Sr2Al3InS8 (Pm)

This crystal was built from SrIn2Te4 (Cccm) by replacing Te by S, then replacing 75% of the In by Al in an ordered pattern.

The geometry is from PBE (VASP, 450 eV cutoff) under symmetry constraints. Values from the machine-learned potential PET-OMat-S+D3(BJ) follow a separate relaxation.

Computing times, on virtual CPUs of a shared server
Method | k-points | One run
PBE (VASP) | 5×5×3 | 3.3 min on 4 CPUs
PET-OMat-S+D3(BJ) | n/a | under 1 s on 1 CPU
One run is the wall time to compute the 14-atom cell from scratch, at fixed geometry with those k-points, plus any analysis of its bands, orbitals and charges, which differs between methods.

The formation energy's elemental references include the S8 molecule.

data_Sr2Al3InS8
_symmetry_space_group_name_H-M 'Pm'
_symmetry_Int_Tables_number 6
_cell_length_a 6.083
_cell_length_b 10.681
_cell_length_c 6.129
_cell_angle_alpha 90
_cell_angle_beta 119.38
_cell_angle_gamma 90
loop_
_atom_site_label
_atom_site_fract_x
_atom_site_fract_y
_atom_site_fract_z
Sr1 0.0021 0.2478 0.5061
Al1 0.5227 0 0.7569
Al2 0.4794 0 0.2333
Al3 0.4663 0.5 0.2386
In1 0.5467 0.5 0.7732
S1 0.1824 0 0.3568
S2 0.8203 0 0.6348
S3 0.8374 0.5 0.222
S4 0.1616 0.5 0.8347
S5 0.4863 0.33 0.473
S6 0.5032 0.1595 0.9957

At 0 K, PET-OMat-S+D3(BJ) finds no imaginary vibration in a supercell of 56 atoms. Its PBE energy of mixing from SrIn2S4 and SrAl2S4 in the Cccm structure is +11 meV/atom.

Property | PBE | PET-OMat-S+D3(BJ)
Band gap (eV) | 3.05 | n/a
Formation energy (eV/atom) | −1.349 | −1.464
Volume per atom (Å³) | 24.79 | 23.51
Bulk modulus (GPa) | n/a | 40
Harmonic-mean electron mass (m_e) | 1.287 | n/a

In PBE the gap is indirect; the valence edge is mainly S p; the conduction edge is mainly In s and S p.